Relaxed structures: LaHf2Pd9

In LaHf2Pd9, one Pd atom in 18 (site 1 of 4) was replaced by Pt or Au. All runs used one cell of 24 atoms, in which the atoms and the lattice relaxed.

Pt substituting for Pd (site 1 of 4) in LaHf2Pd9 (P4/mmm), 1 in 18, relaxed in r2SCAN:
{"group": "I4/mmm", "cell": {"a": 5.737, "c": 24.332}, "sites": [["Hf", "8g", 0, 0.5, 0.1688], ["La", "4c", 0, 0.5, 0], ["Pd", "2b", 0, 0, 0.5], ["Pd", "4e", 0, 0, 0.1709], ["Pd", "4e", 0, 0, 0.3299], ["Pd", "8f", 0.25, 0.25, 0.25], ["Pd", "16m", 0.2496, 0.2496, 0.0913], ["Pt", "2a", 0, 0, 0]]}

Pt substituting for Pd (site 1 of 4) in LaHf2Pd9 (P4/mmm), 1 in 18, relaxed in PBEsol:
{"group": "I4/mmm", "cell": {"a": 5.692, "c": 24.116}, "sites": [["Hf", "8g", 0, 0.5, 0.1685], ["La", "4c", 0, 0.5, 0], ["Pd", "2b", 0, 0, 0.5], ["Pd", "4e", 0, 0, 0.1705], ["Pd", "4e", 0, 0, 0.3302], ["Pd", "8f", 0.25, 0.25, 0.25], ["Pd", "16m", 0.2496, 0.2496, 0.0904], ["Pt", "2a", 0, 0, 0]]}

Au substituting for Pd (site 1 of 4) in LaHf2Pd9 (P4/mmm), 1 in 18, relaxed in r2SCAN:
{"group": "I4/mmm", "cell": {"a": 5.775, "c": 24.168}, "sites": [["Au", "2a", 0, 0, 0], ["Hf", "8g", 0, 0.5, 0.1692], ["La", "4c", 0, 0.5, 0], ["Pd", "2b", 0, 0, 0.5], ["Pd", "4e", 0, 0, 0.1706], ["Pd", "4e", 0, 0, 0.3301], ["Pd", "8f", 0.25, 0.25, 0.25], ["Pd", "16m", 0.2494, 0.2494, 0.4092]]}

Au substituting for Pd (site 1 of 4) in LaHf2Pd9 (P4/mmm), 1 in 18, relaxed in PBEsol:
{"group": "I4/mmm", "cell": {"a": 5.725, "c": 23.979}, "sites": [["Au", "2a", 0, 0, 0], ["Hf", "8g", 0, 0.5, 0.1688], ["La", "4c", 0, 0.5, 0], ["Pd", "2b", 0, 0, 0.5], ["Pd", "4e", 0, 0, 0.1702], ["Pd", "4e", 0, 0, 0.3304], ["Pd", "8f", 0.25, 0.25, 0.25], ["Pd", "16m", 0.2494, 0.2494, 0.41]]}
